Crystal record: V11ReB8 (P2/m)

The starting structure is Materials Project mp-1216792.

Method
VASP relaxed the atoms and the lattice in PBE, with PBE PAW potentials (B, V_pv, Re), a 520 eV cutoff, Gaussian smearing of 0.1 eV and 5×9×2 k-points along the computed cell's own vectors. The spins are collinear and spin–orbit coupling is left out, so no moment has an orbital part. An atom's moment is the part within a sphere round it, so the atoms' moments needn't add up to the cell's.

Computing times, on virtual CPUs of a shared Intel Xeon server
Method | k-points | Work | Runs | Total CPU time
PBE (VASP) | 5×9×2 | 1 cell of 20 atoms, relaxed | 4 | 2.2 h
A total includes any relaxation, mostly from another method's geometry, and further runs for band edges, spin states, other properties or references, whose cells and meshes can differ.

The PBE formation energy is against the pure elements, each relaxed by the same method, and has no fitted corrections. In a test on known compounds, such values lay typically 0.05 eV per atom from measured enthalpies, and over 0.18 in one case of ten. It doesn't show whether the crystal is stable against other compounds.

Structure
The crystal is monoclinic, P2/m (No. 10), with a = 5.746 Å, b = 3.025 Å, c = 11.500 Å, β = 90.0°. These and the sites are of the conventional cell, and the computed one has 20 atoms.

Element | Site | Position | Spin moment in PBE (μB)
B | 2m | 0.3886, 0, 0.1959 | 0.00
B | 2m | 0.6113, 0, 0.3068 | 0.00
B | 2m | 0.8891, 0, 0.0560 | 0.00
B | 2m | 0.1108, 0, 0.4448 | 0.00
V | 2n | 0.1735, 1/2, 0.0909 | 0.00
V | 2n | 0.1778, 1/2, 0.5885 | 0.00
V | 2n | 0.6798, 1/2, 0.1636 | 0.00
V | 2n | 0.3217, 1/2, 0.3394 | 0.00
V | 1g | 1/2, 0, 1/2 | 0.00
V | 2m | 0.0000, 0, 0.2513 | 0.00
Re | 1d | 1/2, 0, 0 | 0.00

Results
Property | Method and value
Net spin moment of the 20-atom cell | PBE gives 0.00 μB
Formation energy | PBE gives −0.723 eV/atom
Volume | PBE gives 9.99 Å³ per atom

In PBE the state given has no atom with a moment of 0.1 μB or more, and no gap or one of under 0.1 eV. Its spins started with sizes of 2.5 μB on V. The crystal was first relaxed from a start with parallel spins, and two other patterns of signs were then tried at that geometry. Both ended with much the same moments as the first. An order that wasn't tried may lie lower. The relaxation kept the symmetry of the atoms and their starting spins. Any distortions of under 0.02 Å were then averaged out.